MgHgO2 (Amm2)

This crystal was modelled from MgZnO2 (Amm2; itself made from MgO by substitution) by replacing Zn by Hg.

How was it computed?
Structure relaxed by PBE in the program VASP. Relaxed separately: the machine-learned potential MACE-MPA-0.

Computing times, on virtual CPUs of a shared server
Method | k-points | One run
PBE (VASP) | 8×8×8 | 1.7 min on 8 CPUs
MACE-MPA-0 | n/a | under 1 s on 1 CPU
One run is the wall time to compute the 12-atom cell from scratch, at fixed geometry with those k-points, plus any analysis of its bands, orbitals and charges, which differs between methods.

An atom moved by 0.9 Å as the cell relaxed, so its bonds may not be those that it was built with. The cell's proportions changed by 29% as it relaxed. The density of states is a broadened average over interpolated bands, and can be 20% or more from the value at the Fermi level itself.

Where are the atoms?
{"space_group": "Amm2 (No. 38)", "abc_angstrom": [4.346, 4.385, 16.792], "angles": [90, 90, 90], "sites": [["O", "2b", 0.5, 0, 0.3579], ["O", "2a", 0, 0, 0.8544], ["O", "2b", 0.5, 0, 0.6199], ["O", "2a", 0, 0, 0.2212], ["O", "2b", 0.5, 0, 0.9941], ["O", "2a", 0, 0, 0.4772], ["Mg", "2a", 0, 0, 0.9775], ["Mg", "2b", 0.5, 0, 0.49], ["Mg", "2a", 0, 0, 0.3505], ["Hg", "2b", 0.5, 0, 0.8314], ["Hg", "2a", 0, 0, 0.6869], ["Hg", "2b", 0.5, 0, 0.139]]}

What is known of its stability?
At 0 K, MACE-MPA-0 finds no imaginary vibration in a supercell of 24 atoms.

What does the calculation predict?
Formation energy (eV/atom): PBE gives −1.309, MACE-MPA-0 gives −1.464
Volume per atom (Å³): PBE gives 13.33, MACE-MPA-0 gives 13.41
Bulk modulus (GPa): MACE-MPA-0 gives 87
Density of states within 0.4 eV of E_F (states/eV per atom): PBE gives 0.09

It has no band gap in PBE, and the states at the Fermi level are mainly O p.